Relaxed structures: SnC

One point defect at a time was put into SnC: C vacancy (site 1 of 2); Sn vacancy (site 2 of 2). The perfect cell has 32 atoms. Its lattice was held, and the atoms relaxed.

SnC (P63mc), relaxed in PBE+D3(BJ) (VASP):
{"group": "P6_3mc", "cell": {"a": 3.576, "c": 11.69}, "sites": [["C", "2a", 0, 0, 0.0004], ["C", "2b", "1/3", "2/3", 0.75], ["Sn", "2a", 0, 0, 0.1879], ["Sn", "2b", "1/3", "2/3", 0.9378]]}

A neutral C vacancy (site 1 of 2) in SnC (P63mc), 32-atom cell, relaxed in PBE+D3(BJ) (VASP):
{"group": "P3m1", "cell": {"a": 7.152, "c": 11.69}, "sites": [["C", "1b", "1/3", "2/3", 0.2489], ["C", "1c", "2/3", "1/3", 0.001], ["C", "1c", "2/3", "1/3", 0.4999], ["C", "3d", 0.1655, 0.331, 0.9985], ["C", "3d", 0.166, 0.3319, 0.5021], ["C", "3d", 0.333, 0.1665, 0.25], ["C", "3d", 0.5003, 0.0007, 0.75], ["Sn", "1a", 0, 0, 0.9279], ["Sn", "1b", "1/3", "2/3", 0.44], ["Sn", "1c", "2/3", "1/3", 0.1882], ["Sn", "1c", "2/3", "1/3", 0.6873], ["Sn", "3d", 0.1631, 0.3262, 0.6917], ["Sn", "3d", 0.166, 0.3319, 0.187], ["Sn", "3d", 0.3332, 0.1666, 0.4382], ["Sn", "3d", 0.5003, 0.0005, 0.9375]]}
